Monoclinic CuInMn2O6 from first principles

The starting structure is that of AgTlV2O6 (C2/c), with V replaced by Mn, Ag replaced by Cu, and Tl replaced by In.

Method
VASP relaxed the atoms and the lattice in PBE+U, with PBE PAW potentials (O, Mn_pv, Cu, In_d), a 520 eV cutoff, Gaussian smearing of 0.05 eV, U = 3.9 eV on Mn d and 4×4×4 k-points along the computed cell's own vectors. r2SCAN was run once at that geometry, with no U, from the same starting spins. The spins are collinear and spin–orbit coupling is left out, so no moment has an orbital part. An atom's moment is the part within a sphere round it, so the atoms' moments needn't add up to the cell's. In a test, such moments on V to Ni lay typically 0.2 to 0.4 μB from measured ordered moments. In a test, a search of spin orders like the one below ended with antiparallel spins for three in four known antiferromagnets, and with parallel ones for seven in eight ferromagnets.

Computing times, on virtual CPUs of a shared server
Method | k-points | Work | Runs | Total CPU time
PBE+U (VASP) | 4×4×4 | 1 cell of 20 atoms, relaxed | 7 | 2.6 h
r2SCAN (VASP) | 4×4×4 | 1 cell of 20 atoms, fixed geometry | 1 | 44 min
A total includes any relaxation, mostly from another method's geometry, and further runs for band edges, spin states, other properties or references, whose cells and meshes can differ.

The atoms moved far, or the cell changed much in shape, as it relaxed. So its bonds may not be those of the starting structure. The PBE+U formation energy is against the pure elements, each relaxed by the same method but with no U on Mn. It includes the fitted corrections of Wang et al. (2021) that the Materials Project uses: −0.687 eV for each O and −1.668 eV for each Mn. In a test on known compounds, such values lay typically 0.05 eV per atom from measured enthalpies, and over 0.18 in one case of ten. It doesn't show whether the crystal is stable against other compounds.

Structure
The crystal is monoclinic (C2/c). Its 20-atom cell in extended XYZ format, in Å:
20
Lattice="4.9486 -4.4034 0.713 4.9486 4.4034 0.713 -0.6407 0 5.4912" pbc="T T T"
O 3.02 -0.445 4.468
O 5.916 -0.445 5.194
O 6.236 0.445 2.449
O 3.341 0.445 1.723
O 6.052 -2.464 1.401
O 3.525 -2.464 2.77
O 3.204 2.464 5.516
O 5.732 2.464 4.147
O 8.132 0.691 5.886
O 0.804 0.691 3.777
O 1.124 -0.691 1.031
O 8.453 -0.691 3.14
Mn 2.197 -0.705 2.726
Mn 7.379 -0.705 1.445
Mn 7.059 0.705 4.191
Mn 1.877 0.705 5.472
Cu 4.468 3.714 4.831
Cu 4.788 -3.714 2.086
In 4.468 -1.916 4.831
In 4.788 1.916 2.086

Spin moments in μB, in the same order of atoms:
PBE+U: −0.06 0.06 0.06 −0.06 −0.02 0.02 0.02 −0.02 0.00 0.00 0.00 0.00 3.82 −3.82 −3.82 3.82 0.00 0.00 0.00 0.00
r2SCAN: −0.01 0.01 0.01 −0.01 0.01 −0.01 −0.01 0.01 −0.04 0.04 0.04 −0.04 3.58 −3.58 −3.58 3.58 0.00 0.00 0.00 0.00

Results
Property | Method and value
Net spin moment of the 20-atom cell | PBE+U gives 0.00 μB, r2SCAN gives 0.00 μB
Formation energy | PBE+U gives −1.661 eV/atom
Volume | PBE+U gives 12.17 Å³ per atom

In PBE+U the state given has antiparallel spins that cancel, and a gap at the computed k-points. Its spins started with sizes of 5 μB on Mn. The crystal was first relaxed from a start with parallel spins, and two other patterns of signs were then tried at that geometry. The lower lay 20 meV per atom of Mn below the first state, so it was relaxed in its turn and is the one given. The first had parallel spins, with a net moment of 16.00 μB for this cell. An order that wasn't tried may lie lower. The relaxation kept the symmetry of the atoms and their starting spins. Any distortions of under 0.02 Å were then averaged out.